Computed properties of Mo12CoPtAl2 (Fm-3)

Mo12CoPtAl2 was derived from Mo6PtAl (Pm-3; itself made from Mo3Al by substitution) by replacing 50% of the Pt by Co in an ordered pattern.

Method
Structure relaxed by PBE in the program VASP. Relaxed separately: the machine-learned potential MACE-MPA-0.

Computing times, on virtual CPUs of a shared server
Method | k-points | One run
PBE (VASP) | 7×7×7 | 3.9 min on 12 CPUs
MACE-MPA-0 | n/a | under 1 s on 1 CPU
One run is the wall time to compute the 16-atom cell from scratch, at fixed geometry with those k-points, plus any analysis of its bands, orbitals and charges, which differs between methods.

The density of states is a broadened average over interpolated bands, and can be 20% or more from the value at the Fermi level itself. The spins were started parallel, and another order may lie lower.

Properties
Property | Method and value
Formation energy (eV/atom) | PBE gives −0.125, MACE-MPA-0 gives −0.114
Spin moment per atom (μB) | PBE gives 0.04
Volume per atom (Å³) | PBE gives 15.24, MACE-MPA-0 gives 15.31
Bulk modulus (GPa) | MACE-MPA-0 gives 250
Density of states within 0.4 eV of E_F (states/eV per atom) | PBE gives 0.82

It has no band gap in PBE, and the states at the Fermi level are mainly Mo d.

Stability
At 0 K, MACE-MPA-0 finds no imaginary vibration at the zone centre.

Structure
Cubic, Fm-3 (No. 202), with a = 9.918 Å
Al 8c (1/4, 1/4, 1/4)
Mo 48h (0, 0.126, 0.246)
Co 4a (0, 0, 0)
Pt 4b (0, 0, 1/2)